Relaxed structures: BiInF6

One point defect at a time was put into BiInF6: In vacancy; Bi-on-In antisite; Bi vacancy. The perfect cell has 32 atoms. Its lattice was held, and the atoms relaxed.

BiInF6 (R-3), relaxed in r2SCAN (our DFT code):
{"group": "R-3", "cell": {"a": 5.522, "c": 15.388}, "sites": [["Bi", "3a", 0, 0, 0], ["F", "18f", 0.0174, 0.6415, 0.2464], ["In", "3b", 0, 0, 0.5]]}

BiInF6 (R-3), relaxed in SG4 (VASP) (doubtful: it relaxed to a cell whose proportions differ from the given one's by over 8%):
{"group": "R-3", "cell": {"a": 5.914, "c": 15.074}, "sites": [["Bi", "3a", 0, 0, 0], ["F", "18f", 0.0144, 0.4244, 0.2468], ["In", "3b", 0, 0, 0.5]]}

BiInF6 (R-3), relaxed in LDA (CP2K):
{"group": "R-3", "cell": {"a": 5.181, "c": 15.579}, "sites": [["Bi", "3a", 0, 0, 0], ["F", "18f", 0.007, 0.6531, 0.0867], ["In", "3b", 0, 0, 0.5]]}

A neutral In vacancy in BiInF6 (R-3), 32-atom cell, spin-polarized, relaxed in r2SCAN (our DFT code):
{"group": "R-3", "cell": {"a": 11.045, "c": 15.388}, "sites": [["Bi", "3a", 0, 0, 0], ["Bi", "9e", 0, 0.5, 0], ["F", "18f", 0.0038, 0.8142, 0.7541], ["F", "18f", 0.0038, 0.3138, 0.7541], ["F", "18f", 0.0127, 0.8394, 0.4049], ["F", "18f", 0.0253, 0.1751, 0.9126], ["In", "9d", 0, 0.5, 0.5]]}

A neutral In vacancy in BiInF6 (R-3), 32-atom cell, spin-polarized, relaxed in PBEsol (our DFT code):
{"group": "R-3", "cell": {"a": 11.662, "c": 15.047}, "sites": [["Bi", "3a", 0, 0, 0], ["Bi", "9e", 0, 0.5, 0], ["F", "18f", 0.0029, 0.2952, 0.7548], ["F", "18f", 0.006, 0.7974, 0.752], ["F", "18f", 0.0361, 0.8603, 0.4093], ["F", "18f", 0.0448, 0.1745, 0.9135], ["In", "9d", 0, 0.5, 0.5]]}

A neutral In vacancy in BiInF6 (R-3), 32-atom cell, spin-polarized, relaxed in LDA (CP2K):
{"group": "R-3", "cell": {"a": 10.363, "c": 15.579}, "sites": [["Bi", "3a", 0, 0, 0], ["Bi", "9e", 0, 0.5, 0], ["F", "18f", 0.0008, 0.1697, 0.2421], ["F", "18f", 0.0025, 0.6606, 0.5816], ["F", "18f", 0.0056, 0.1758, 0.9124], ["F", "18f", 0.0071, 0.1716, 0.5989], ["In", "9d", 0, 0.5, 0.5]]}

A neutral Bi-on-In antisite in BiInF6 (R-3), 32-atom cell, relaxed in r2SCAN (our DFT code):
{"group": "R-3", "cell": {"a": 11.045, "c": 15.388}, "sites": [["Bi", "3a", 0, 0, 0], ["Bi", "3b", 0, 0, 0.5], ["Bi", "9e", 0, 0.5, 0], ["F", "18f", 0.002, 0.3186, 0.7587], ["F", "18f", 0.0045, 0.1655, 0.5877], ["F", "18f", 0.0097, 0.8225, 0.7532], ["F", "18f", 0.0241, 0.1772, 0.9145], ["In", "9d", 0, 0.5, 0.5]]}

A neutral Bi-on-In antisite in BiInF6 (R-3), 32-atom cell, relaxed in PBEsol (our DFT code):
{"group": "R-3", "cell": {"a": 11.662, "c": 15.047}, "sites": [["Bi", "3a", 0, 0, 0], ["Bi", "3b", 0, 0, 0.5], ["Bi", "9e", 0, 0.5, 0], ["F", "18f", 0.0009, 0.3001, 0.7594], ["F", "18f", 0.0113, 0.8055, 0.7502], ["F", "18f", 0.0138, 0.8503, 0.4137], ["F", "18f", 0.0427, 0.1754, 0.9145], ["In", "9d", 0, 0.5, 0.5]]}

A neutral Bi-on-In antisite in BiInF6 (R-3), 32-atom cell, relaxed in LDA (CP2K):
{"group": "R-3", "cell": {"a": 10.363, "c": 15.579}, "sites": [["Bi", "3a", 0, 0, 0], ["Bi", "3b", 0, 0, 0.5], ["Bi", "9e", 0, 0.5, 0], ["F", "18f", 0.0012, 0.336, 0.7595], ["F", "18f", 0.0071, 0.18, 0.9156], ["F", "18f", 0.0092, 0.8401, 0.7545], ["F", "18f", 0.0224, 0.1791, 0.59], ["In", "9d", 0, 0.5, 0.5]]}

A neutral Bi vacancy in BiInF6 (R-3), 32-atom cell, relaxed in r2SCAN (our DFT code):
{"group": "R-3", "cell": {"a": 11.045, "c": 15.388}, "sites": [["Bi", "9e", 0, 0.5, 0], ["F", "18f", 0.0027, 0.8024, 0.1079], ["F", "18f", 0.0035, 0.1813, 0.2528], ["F", "18f", 0.0144, 0.3624, 0.4004], ["F", "18f", 0.0336, 0.867, 0.4225], ["In", "3b", 0, 0, 0.5], ["In", "9d", 0, 0.5, 0.5]]}

A neutral Bi vacancy in BiInF6 (R-3), 32-atom cell, relaxed in PBEsol (our DFT code):
{"group": "R-3", "cell": {"a": 11.662, "c": 15.047}, "sites": [["Bi", "9e", 0, 0.5, 0], ["F", "18f", 0.0098, 0.2042, 0.246], ["F", "18f", 0.012, 0.3006, 0.7344], ["F", "18f", 0.0229, 0.1923, 0.8991], ["F", "18f", 0.0508, 0.8861, 0.4216], ["In", "3b", 0, 0, 0.5], ["In", "9d", 0, 0.5, 0.5]]}

A neutral Bi vacancy in BiInF6 (R-3), 32-atom cell, relaxed in SG4 (VASP) (doubtful: it relaxed to a cell whose proportions differ from the given one's by over 8%):
{"group": "R-3", "cell": {"a": 11.829, "c": 15.074}, "sites": [["Bi", "9e", 0, 0.5, 0], ["F", "18f", 0.0107, 0.2115, 0.2444], ["F", "18f", 0.0122, 0.2944, 0.7346], ["F", "18f", 0.0292, 0.1905, 0.9005], ["F", "18f", 0.0586, 0.8942, 0.4212], ["In", "3b", 0, 0, 0.5], ["In", "9d", 0, 0.5, 0.5]]}

A neutral Bi vacancy in BiInF6 (R-3), 32-atom cell, relaxed in LDA (CP2K):
{"group": "R-3", "cell": {"a": 10.363, "c": 15.579}, "sites": [["Bi", "9e", 0, 0.5, 0], ["F", "18f", 0.006, 0.8392, 0.7438], ["F", "18f", 0.0063, 0.6593, 0.595], ["F", "18f", 0.0079, 0.8448, 0.421], ["F", "18f", 0.0189, 0.8106, 0.1112], ["In", "3b", 0, 0, 0.5], ["In", "9d", 0, 0.5, 0.5]]}
